Relaxed structures: MgHg3Se2Te2

One point defect at a time was put into MgHg3Se2Te2: Te vacancy (next to 2 Hg and 2 Mg); Te-on-Hg antisite (next to 4 Se); Cu interstitial. The perfect cell has 32 atoms. Its lattice was held, and the atoms relaxed.

MgHg3Se2Te2 (Pmm2), relaxed in r2SCAN:
{"group": "Pmm2", "cell": {"a": 4.512, "b": 4.519, "c": 12.46}, "sites": [["Hg", "1a", 0, 0, 0.517], ["Hg", "1d", 0.5, 0.5, 0.2454], ["Hg", "1d", 0.5, 0.5, 0.7545], ["Mg", "1a", 0, 0, 0.9787], ["Se", "1b", 0, 0.5, 0.6375], ["Se", "1c", 0.5, 0, 0.875], ["Te", "1b", 0, 0.5, 0.1095], ["Te", "1c", 0.5, 0, 0.3824]]}

MgHg3Se2Te2 (Pmm2), relaxed in PBEsol:
{"group": "Pmm2", "cell": {"a": 4.476, "b": 4.484, "c": 12.391}, "sites": [["Hg", "1a", 0, 0, 0.5172], ["Hg", "1d", 0.5, 0.5, 0.2465], ["Hg", "1d", 0.5, 0.5, 0.7541], ["Mg", "1a", 0, 0, 0.9788], ["Se", "1b", 0, 0.5, 0.6366], ["Se", "1c", 0.5, 0, 0.8733], ["Te", "1b", 0, 0.5, 0.1111], ["Te", "1c", 0.5, 0, 0.3824]]}

MgHg3Se2Te2 (Pmm2), relaxed in r2SCAN+rVV10:
{"group": "Pmm2", "cell": {"a": 4.493, "b": 4.495, "c": 12.353}, "sites": [["Hg", "1a", 0, 0, 0.5173], ["Hg", "1d", 0.5, 0.5, 0.2457], ["Hg", "1d", 0.5, 0.5, 0.7542], ["Mg", "1a", 0, 0, 0.9783], ["Se", "1b", 0, 0.5, 0.6375], ["Se", "1c", 0.5, 0, 0.8747], ["Te", "1b", 0, 0.5, 0.1096], ["Te", "1c", 0.5, 0, 0.3827]]}

A neutral Te vacancy (next to 2 Hg and 2 Mg) in MgHg3Se2Te2 (Pmm2), 32-atom cell, relaxed in r2SCAN:
{"group": "Fmm2", "cell": {"a": 9.038, "b": 18.049, "c": 24.919}, "sites": [["Hg", "8b", 0.25, 0.25, 0.4936], ["Hg", "8c", 0, 0.0769, 0.1476], ["Hg", "8c", 0, 0.1221, 0.8771], ["Hg", "8c", 0, 0.1264, 0.3699], ["Hg", "8c", 0, 0.142, 0.6161], ["Hg", "8d", 0.2304, 0, 0.4958], ["Mg", "8b", 0.25, 0.25, 0.2543], ["Mg", "8d", 0.2099, 0, 0.7637], ["Se", "4a", 0, 0, 0.4276], ["Se", "4a", 0, 0, 0.9355], ["Se", "8c", 0, 0.2489, 0.4306], ["Se", "16e", 0.2468, 0.1254, 0.8094], ["Te", "4a", 0, 0, 0.6844], ["Te", "8c", 0, 0.2306, 0.1889], ["Te", "16e", 0.2322, 0.1247, 0.0613]]}

A neutral Te vacancy (next to 2 Hg and 2 Mg) in MgHg3Se2Te2 (Pmm2), 32-atom cell, relaxed in PBEsol:
{"group": "Fmm2", "cell": {"a": 8.968, "b": 17.904, "c": 24.781}, "sites": [["Hg", "8b", 0.25, 0.25, 0.0063], ["Hg", "8c", 0, 0.0774, 0.3561], ["Hg", "8c", 0, 0.1221, 0.6242], ["Hg", "8c", 0, 0.126, 0.1288], ["Hg", "8c", 0, 0.1409, 0.8818], ["Hg", "8d", 0.2353, 0, 0.0045], ["Mg", "8b", 0.25, 0.25, 0.2459], ["Mg", "8d", 0.2147, 0, 0.7377], ["Se", "4a", 0, 0, 0.0708], ["Se", "4a", 0, 0, 0.5645], ["Se", "8c", 0, 0.2495, 0.0687], ["Se", "16e", 0.2478, 0.1255, 0.6895], ["Te", "4a", 0, 0, 0.8166], ["Te", "8c", 0, 0.23, 0.312], ["Te", "16e", 0.233, 0.1248, 0.4382]]}

A neutral Te-on-Hg antisite (next to 4 Se) in MgHg3Se2Te2 (Pmm2), 32-atom cell, relaxed in r2SCAN:
32
Lattice="0 -9.0383 0 9.0245 -4.5192 0 0 4.5192 12.4597" pbc="T T T"
Te 4.518 -6.773 1.332
Te 8.953 -11.291 1.368
Te 4.43 -2.255 1.354
Te 0.047 -2.254 1.483
Hg 2.204 -6.773 2.968
Hg 6.69 -2.263 3.013
Hg 6.746 -6.781 3.06
Hg 2.269 -2.256 3.222
Te 6.761 -9.054 4.748
Te 6.763 -4.504 4.748
Te 2.423 -4.589 4.788
Te 2.421 0.078 4.785
Hg 0.089 -4.494 6.258
Hg 0.089 0.002 6.26
Hg 4.661 -8.771 6.578
Hg 4.663 -4.768 6.584
Se 0.08 -2.251 7.813
Se 4.535 -2.252 7.76
Se 8.715 -2.251 7.857
Se 4.537 -6.773 8.23
Hg 2.353 -2.262 9.154
Hg 6.925 -6.778 9.256
Hg 6.494 -2.257 9.526
Te 1.423 2.265 9.88
Se 6.798 -4.533 10.902
Se 6.796 0.021 10.903
Se 2.228 -4.301 10.981
Se 2.228 -0.209 10.975
Mg 9.003 -9.088 12.245
Mg 4.555 -4.531 12.177
Mg 9.005 -4.457 12.242
Mg 4.551 0.023 12.175

A neutral Te-on-Hg antisite (next to 4 Se) in MgHg3Se2Te2 (Pmm2), 32-atom cell, relaxed in PBEsol:
32
Lattice="0 -8.9676 0 8.952 -4.4838 0 0 4.4838 12.3907" pbc="T T T"
Te 8.882 -11.205 1.353
Te 4.491 -6.719 1.352
Te 4.409 -2.237 1.37
Te 0.046 -2.239 1.499
Hg 6.661 -11.206 3.015
Hg 2.183 -6.717 2.952
Hg 6.698 -6.72 3.076
Hg 2.264 -2.232 3.204
Te 6.704 -8.984 4.732
Te 2.382 -4.55 4.749
Te 6.707 -4.459 4.735
Te 2.382 0.083 4.75
Hg 0.079 -4.47 6.249
Hg 0.082 0 6.257
Hg 4.591 -8.719 6.526
Hg 4.59 -4.729 6.523
Se 4.487 -2.239 7.695
Se 0.065 -2.238 7.77
Se 8.664 -2.235 7.815
Se 4.458 -6.722 8.167
Hg 2.325 -2.248 9.103
Hg 6.833 -6.72 9.198
Hg 6.45 -2.236 9.429
Te 1.442 2.248 9.855
Se 6.755 -4.493 10.8
Se 6.753 0.02 10.801
Se 2.229 -4.251 10.924
Se 2.227 -0.222 10.912
Mg 4.547 -4.493 12.118
Mg 4.541 0.02 12.114
Mg 8.937 -4.407 12.169
Mg 8.933 -0.07 12.17

A neutral Cu interstitial in MgHg3Se2Te2 (Pmm2), 32-atom cell, relaxed in r2SCAN:
33
Lattice="0 -9.0383 0 9.0245 -4.5192 0 0 4.5192 12.4597" pbc="T T T"
Te 4.576 -6.78 1.224
Te 4.484 -2.262 1.233
Te 8.939 -11.299 1.282
Te 0.022 -2.263 1.286
Hg 2.282 -6.747 2.785
Hg 6.678 -11.296 2.992
Hg 6.804 -6.777 2.987
Hg 2.273 -2.243 2.972
Te 6.752 -9.033 4.662
Te 2.236 -4.561 4.711
Te 6.754 -4.524 4.662
Te 2.228 0.072 4.698
Cu 3.269 -2.233 5.582
Hg 8.981 -9.014 6.397
Hg 4.575 -8.863 6.405
Hg 4.585 -4.712 6.406
Hg 8.986 -4.565 6.397
Se 4.413 -2.274 7.774
Se 8.972 -2.268 7.809
Se 8.969 -6.786 7.874
Se 4.431 -6.789 8.012
Hg 2.22 -2.262 9.313
Hg 6.797 -2.258 9.333
Hg 6.775 -6.779 9.393
Hg 2.072 2.257 9.422
Se 2.19 -4.497 10.836
Se 6.713 -4.499 10.823
Se 2.19 -0.029 10.835
Se 6.716 -0.02 10.825
Mg 8.97 -9.038 12.126
Mg 4.453 -4.522 12.083
Mg 8.967 -4.525 12.123
Mg 4.454 -0.002 12.082

A neutral Cu interstitial in MgHg3Se2Te2 (Pmm2), 32-atom cell, relaxed in PBEsol:
33
Lattice="0 -8.9676 0 8.952 -4.4838 0 0 4.4838 12.3907" pbc="T T T"
Te 4.55 -6.726 1.235
Te 8.896 -11.208 1.296
Te 0.04 -2.241 1.304
Te 4.467 -2.242 1.251
Hg 2.291 -6.727 2.812
Hg 6.661 -11.215 2.982
Hg 6.762 -6.731 2.973
Hg 2.28 -2.244 2.972
Te 6.682 -8.965 4.636
Te 6.684 -4.495 4.635
Te 2.187 -4.534 4.681
Te 2.187 0.049 4.68
Cu 3.268 -2.241 5.564
Hg 8.88 -8.934 6.36
Hg 4.505 -8.809 6.355
Hg 4.508 -4.634 6.356
Hg 8.881 -4.512 6.361
Se 8.898 -6.724 7.821
Se 4.39 -2.238 7.751
Se 8.911 -2.24 7.76
Se 4.409 -6.722 7.93
Hg 6.718 -6.726 9.329
Hg 2.193 -2.243 9.263
Hg 6.752 -2.243 9.278
Hg 2.092 2.241 9.341
Se 6.654 -4.467 10.747
Se 6.654 -0.017 10.747
Se 2.166 -4.465 10.752
Se 2.166 -0.02 10.752
Mg 4.407 -4.486 12.02
Mg 4.408 0.003 12.02
Mg 8.89 -8.966 12.061
Mg 8.89 -4.483 12.061

A neutral Cu interstitial in MgHg3Se2Te2 (Pmm2), 32-atom cell, relaxed in r2SCAN+rVV10:
33
Lattice="0 -8.9898 0 8.9865 -4.4949 0 0 4.4949 12.3534" pbc="T T T"
Te 4.452 -6.761 1.235
Te 4.37 -2.278 1.217
Te 8.713 -11.254 1.274
Te 8.921 -6.797 1.313
Hg 2.067 -6.333 2.645
Hg 6.619 -6.705 2.991
Hg 2.131 -2.081 2.969
Hg 6.421 -2.213 3.069
Te 2.337 0.294 4.579
Te 6.846 -8.963 4.661
Te 2.489 -4.455 4.742
Te 6.857 -4.491 4.666
Cu 3.2 -1.996 5.434
Hg 0.188 -4.545 6.31
Hg 0.216 -0.127 6.331
Hg 4.674 -8.872 6.377
Hg 4.847 -4.99 6.464
Se 4.31 -2.452 7.578
Se 8.905 -2.305 7.71
Se 8.907 -6.802 7.783
Se 4.394 -6.932 8.098
Hg 6.601 -2.16 9.048
Hg 2.185 -2.255 9.2
Hg 6.789 -6.728 9.427
Hg 1.932 2.235 9.4
Se 6.686 -4.389 10.664
Se 6.738 -0.066 10.732
Se 2.201 -4.48 10.752
Se 2.186 -0.07 10.757
Mg 4.472 -4.521 11.97
Mg 8.902 -4.533 11.993
Mg 4.476 -0.035 11.961
Mg 8.971 -9.032 12.056
